Relaxed structures: Hf2CN

Biaxial strain was applied to Hf2CN in the (0001) plane. Positive strain is tensile. Indices refer to the conventional cell of the ordered crystal (R-3m). On the cubic axes of the simpler crystal in which C and N aren't told apart, (0001) is of the type {111}. The atoms and the rest of the lattice relaxed, so that the only stress is the imposed one.

Hf2CN (R-3m), -1% biaxial strain in the (0001) plane, relaxed in PBEsol (VASP):
{"group": "R-3m", "cell": {"a": 3.187, "c": 15.864}, "sites": [["C", "3b", 0, 0, 0.5], ["Hf", "6c", 0, 0, 0.2489], ["N", "3a", 0, 0, 0]]}

Hf2CN (R-3m), -0.5% biaxial strain in the (0001) plane, relaxed in PBEsol (VASP):
{"group": "R-3m", "cell": {"a": 3.203, "c": 15.815}, "sites": [["C", "3b", 0, 0, 0.5], ["Hf", "6c", 0, 0, 0.2489], ["N", "3a", 0, 0, 0]]}

Hf2CN (R-3m), +0.5% biaxial strain in the (0001) plane, relaxed in PBEsol (VASP):
{"group": "R-3m", "cell": {"a": 3.235, "c": 15.718}, "sites": [["C", "3b", 0, 0, 0.5], ["Hf", "6c", 0, 0, 0.249], ["N", "3a", 0, 0, 0]]}

Hf2CN (R-3m), +1% biaxial strain in the (0001) plane, relaxed in PBEsol (VASP):
{"group": "R-3m", "cell": {"a": 3.251, "c": 15.669}, "sites": [["C", "3b", 0, 0, 0.5], ["Hf", "6c", 0, 0, 0.2491], ["N", "3a", 0, 0, 0]]}

Hf2CN (R-3m), +1% biaxial strain in the (0001) plane, other dimensions held, relaxed in PBEsol (VASP):
{"group": "R-3m", "cell": {"a": 3.251, "c": 15.765}, "sites": [["C", "3b", 0, 0, 0.5], ["Hf", "6c", 0, 0, 0.249], ["N", "3a", 0, 0, 0]]}
